Computed properties of Ir3PtSi4 (R3)

This crystal was modelled from Co3PtSi4 (R3; itself made from CoSi by substitution) by replacing Co by Ir.

We optimised the atoms and lattice with plane-wave PBEsol in VASP, keeping the symmetry. For comparison we relaxed it with the machine-learned potential PET-OMat-S.

Computing times, on virtual CPUs of a shared server
Method | k-points | One run
PBEsol (VASP) | 8×8×8 | not given
rSCAN (Quantum ESPRESSO) | 8×8×8 | 2.7 min on 12 CPUs
PET-OMat-S | n/a | under 1 s on 1 CPU
One run is the wall time to compute the 8-atom cell from scratch, at fixed geometry with those k-points, plus any analysis of its bands, orbitals and charges, which differs between methods.

The density of states is a broadened average over interpolated bands, and can be 20% or more from the value at the Fermi level itself.

The crystal is trigonal, R3 (No. 146, hexagonal axes), with a = 6.722 Å, c = 8.272 Å. Its sites are Si 3a (0, 0, 0.165), 9b (0.0555, 0.4338, 0.278); Ir 9b (0.2727, 0.3817, 0.060); Pt 3a (0, 0, 0.821).

At 0 K, PET-OMat-S finds no imaginary vibration in a supercell of 64 atoms.

Property | PBEsol | PET-OMat-S
Formation energy (eV/atom) | −0.612 | −0.559
Volume per atom (Å³) | 13.49 | 13.91
Bulk modulus (GPa) | n/a | 220
Density of states at E_F (states/eV per atom) | 0.34 | n/a

It has no band gap in PBEsol.